Crystal record: Pd3AuZn (C2/c)

The starting structure is a calculated one from the Alexandria database (agm005731393).

Method
r2SCAN: meta-GGA DFT (our DFT code), gave the structure
HSE06: hybrid DFT (our DFT code), relaxed for itself
PBEsol: plane-wave DFT (our DFT code), relaxed for itself
PET-OMat-S: machine-learned potential, relaxed for itself

Computing times, on virtual CPUs of a shared Intel Xeon server
Method | k-points | One run
r2SCAN (our DFT code) | 7×7×7 | 3.3 min on 1 CPU
r2SCAN (VASP) | 7×7×7 | not given
PBEsol (our DFT code) | 7×7×7 | 2.8 min on 1 CPU
r2SCAN (our DFT code, second run) | 7×7×7 | 1.7 min on 1 CPU
HSE06 (our DFT code) | 7×7×7 | 1.7 min on 12 CPUs
PET-OMat-S | n/a | under 1 s on 1 CPU
One run is the wall time to compute the 10-atom cell from scratch, at fixed geometry with those k-points, plus any analysis of its bands, orbitals and charges, which differs between methods.

HSE06 tends to make a metal's bands too wide and its moments too large, so a GGA is often nearer to measurement. The density of states is a broadened average over interpolated bands, and can be 20% or more from the value at the Fermi level itself.

Structure
The crystal is monoclinic (C2/c). Its primitive cell in POSCAR format:
Pd3AuZn
1.0
2.3689 -6.9965 -0.0033
2.3689 6.9965 -0.0033
-1.3167 0 4.5694
Zn Pd Au
2 6 2
Direct
0.3534 0.6466 0.25
0.6466 0.3534 0.75
0.9484 0.0516 0.25
0.0516 0.9484 0.75
0.7507 0.2493 0.25
0.2493 0.7507 0.75
0.5514 0.4486 0.25
0.4486 0.5514 0.75
0.151 0.849 0.25
0.849 0.151 0.75

Properties
Property | Method and value
Formation energy (eV/atom) | r2SCAN gives −0.305, HSE06 gives −0.395, PBEsol gives −0.284, PET-OMat-S gives −0.294
Volume per atom (Å³) | r2SCAN gives 15.14, HSE06 gives 15.28, PBEsol gives 14.79, PET-OMat-S gives 15.60
Bulk modulus (GPa) | PET-OMat-S gives 145
Density of states at E_F (states/eV per atom) | r2SCAN gives 0.38, HSE06 gives 0.24, PBEsol gives 0.47

It has no band gap in r2SCAN, and the states at the Fermi level are mainly Pd d. It has none in HSE06 either.

Stability
At 0 K, PET-OMat-S finds no imaginary vibration in a supercell of 80 atoms.